Relaxed structures: TaWSe4

The amount of Sb in a sheet of TaWSe4 was varied, by putting it in place of one W atom in cells of 36 and 24 atoms. In each cell the atoms and the in-plane lattice relaxed.

Sb substituting for W in a sheet of TaWSe4, 16.7% Sb, relaxed in PBE (VASP):
36
Lattice="-5.9416 10.3362 0 -5.9416 -10.3362 0 0 0 16.4067" pbc="T T F"
Se -5.072 -8.64 6.501
Se -7.859 -6.811 6.492
Se -4.92 -5.271 6.494
Se -4.873 -1.958 6.548
Se -8.112 0 6.52
Se -2.033 0 6.541
Se -4.873 1.958 6.548
Se -4.92 5.271 6.494
Se -7.859 6.811 6.492
Se -5.072 8.64 6.501
Se -7.857 -3.405 6.552
Se -7.857 3.405 6.552
W -5.916 -6.905 8.203
Ta -8.913 -5.128 8.203
W -5.895 -3.654 8.203
Ta -2.831 -1.852 8.203
Ta -9.086 -1.779 8.203
Sb -5.94 0 8.203
W -0.06 0 8.203
Ta -9.086 1.779 8.203
Ta -2.831 1.852 8.203
W -5.895 3.654 8.203
Ta -8.913 5.128 8.203
W -5.916 6.905 8.203
Se -5.072 -8.64 9.905
Se -7.859 -6.811 9.913
Se -4.92 -5.271 9.912
Se -7.857 -3.405 9.854
Se -4.873 -1.958 9.858
Se -8.112 0 9.886
Se -2.033 0 9.865
Se -4.873 1.958 9.858
Se -7.857 3.405 9.854
Se -4.92 5.271 9.912
Se -7.859 6.811 9.913
Se -5.072 8.64 9.905

Sb substituting for W in a sheet of TaWSe4, 25% Sb, relaxed in PBE (VASP):
24
Lattice="5.9563 -7.0122 0 5.9563 7.0122 0 0 0 16.4067" pbc="T T F"
Se 6.857 -5.352 6.483
Se 4.053 -3.415 6.538
Se 7.045 -2.008 6.533
Se 3.823 0 6.522
Se 9.869 0 6.547
Se 7.045 2.008 6.533
Se 4.053 3.415 6.538
Se 6.857 5.352 6.483
W 6.024 -3.674 8.203
Ta 9.047 -1.862 8.203
Ta 2.835 -1.758 8.203
Sb 6.002 0 8.203
W 11.864 0 8.203
Ta 2.835 1.758 8.203
Ta 9.047 1.862 8.203
W 6.024 3.674 8.203
Se 6.857 -5.352 9.922
Se 4.053 -3.415 9.868
Se 7.045 -2.008 9.873
Se 3.823 0 9.883
Se 9.869 0 9.859
Se 7.045 2.008 9.873
Se 4.053 3.415 9.868
Se 6.857 5.352 9.922

Sb substituting for W in a sheet of TaWSe4, 25% Sb, relaxed in r2SCAN (VASP):
24
Lattice="5.9442 -7.0022 0 5.9442 7.0022 0 0 0 16.4067" pbc="T T F"
Se 6.845 -5.347 6.498
Se 3.827 0 6.542
Se 6.845 5.347 6.498
Se 4.046 -3.412 6.556
Se 7.023 -2 6.55
Se 9.845 0 6.566
Se 7.023 2 6.55
Se 4.046 3.412 6.556
W 6.021 -3.677 8.203
Ta 9.027 -1.865 8.203
Ta 2.823 -1.756 8.203
Sb 5.99 0 8.203
W 11.841 0 8.203
Ta 2.823 1.756 8.203
Ta 9.027 1.865 8.203
W 6.021 3.677 8.203
Se 4.046 -3.412 9.849
Se 9.845 0 9.84
Se 4.046 3.412 9.849
Se 6.845 -5.347 9.908
Se 7.023 -2 9.856
Se 3.827 0 9.863
Se 7.023 2 9.856
Se 6.845 5.347 9.908
